Computed properties of Ru7Ag3 (P-6m2)

Ru7Ag3 was modelled from Ru7Rh3 (P-6m2; itself made from Ru by substitution) by replacing Rh by Ag.

How was it computed?
The geometry is from PBEsol (ABINIT, 14 Ha cutoff) under symmetry constraints. Values from the machine-learned potential SevenNet-0 and r2SCAN (VASP) follow a separate relaxation.

Computing times, on virtual CPUs of a shared server
Method | k-points | One run
PBEsol (ABINIT) | 13×13×2 | 3.2 min on 12 CPUs
r2SCAN (VASP) | 13×13×2 | not given
SevenNet-0 | n/a | under 1 s on 1 CPU
One run is the wall time to compute the 10-atom cell from scratch, at fixed geometry with those k-points, plus any analysis of its bands, orbitals and charges, which differs between methods.

The density of states is a broadened average over interpolated bands, and can be 20% or more from the value at the Fermi level itself.

What does the calculation predict?
Method | Formation energy (eV/atom) | Volume per atom (Å³) | Density of states at E_F (states/eV per atom)
PBEsol | 0.100 | 14.28 | 0.69
SevenNet-0 | 0.158 | 15.14 | n/a
r2SCAN | n/a | 14.57 | 0.67

It has no band gap in PBEsol, and the states at the Fermi level are mainly Ru d.

What is known of its stability?
At 0 K, SevenNet-0 finds a vibration that is very soft or unstable. In PBEsol it is unstable against its elements.

Where are the atoms?
The crystal is hexagonal (P-6m2). Its primitive cell in JSON:
{"lattice_angstrom": [[2.3576, 0.0, -1.3611], [-2.3576, 0.0, -1.3611], [0.0, 22.247, 0.0]], "species": ["Ru", "Ru", "Ru", "Ru", "Ru", "Ru", "Ru", "Ag", "Ag", "Ag"], "fractional": [[0.0, 0.0, 0.2182], [0.3333, 0.6667, 0.3098], [0.0, 0.0, 0.4046], [0.3333, 0.6667, 0.5], [0.0, 0.0, 0.5954], [0.3333, 0.6667, 0.6902], [0.0, 0.0, 0.7818], [0.0, 0.0, 0.0], [0.3333, 0.6667, 0.1105], [0.3333, 0.6667, 0.8895]]}